Relaxed structures: Cu2InAlO4

One point defect at a time was put into Cu2InAlO4: Al vacancy; Cu vacancy; In vacancy. The perfect cell has 32 atoms. Its lattice was held, and the atoms relaxed.

A neutral Al vacancy in Cu2InAlO4 (R-3m), 32-atom cell, spin-polarized, relaxed in PBEsol (VASP):
{"group": "R-3m", "cell": {"a": 6.137, "c": 34.611}, "sites": [["Al", "9d", 0, 0.5, 0.5], ["Cu", "6c", 0, 0, 0.2472], ["Cu", "18h", 0.0329, 0.5164, 0.7547], ["In", "3a", 0, 0, 0], ["In", "9e", 0, 0.5, 0], ["O", "6c", 0, 0, 0.1957], ["O", "6c", 0, 0, 0.2999], ["O", "18h", 0.0006, 0.5003, 0.7014], ["O", "18h", 0.0416, 0.5208, 0.806]]}

A neutral Cu vacancy in Cu2InAlO4 (R-3m), 32-atom cell, spin-polarized, relaxed in PBEsol (VASP):
{"group": "R3m", "cell": {"a": 6.137, "c": 34.611}, "sites": [["Al", "3a", 0, 0, 0.9997], ["Al", "9b", 0.1708, 0.3416, 0.3344], ["Cu", "3a", 0, 0, 0.2539], ["Cu", "9b", 0.1675, 0.3351, 0.0794], ["Cu", "9b", 0.1684, 0.3368, 0.5873], ["In", "3a", 0, 0, 0.5004], ["In", "9b", 0.004, 0.502, 0.4991], ["O", "3a", 0, 0, 0.2005], ["O", "3a", 0, 0, 0.3073], ["O", "3a", 0, 0, 0.6907], ["O", "3a", 0, 0, 0.7999], ["O", "9b", 0.0009, 0.5005, 0.6933], ["O", "9b", 0.0023, 0.5012, 0.2016], ["O", "9b", 0.1678, 0.3356, 0.132], ["O", "9b", 0.1706, 0.3412, 0.64]]}

A neutral In vacancy in Cu2InAlO4 (R-3m), 32-atom cell, spin-polarized, relaxed in PBEsol (VASP):
{"group": "R-3m", "cell": {"a": 6.137, "c": 34.611}, "sites": [["Al", "3b", 0, 0, 0.5], ["Al", "9d", 0, 0.5, 0.5], ["Cu", "6c", 0, 0, 0.2461], ["Cu", "18h", 0.0379, 0.5189, 0.2467], ["In", "9e", 0, 0.5, 0], ["O", "6c", 0, 0, 0.1925], ["O", "6c", 0, 0, 0.2982], ["O", "18h", 0.0012, 0.5006, 0.1931], ["O", "18h", 0.0126, 0.5063, 0.2974]]}
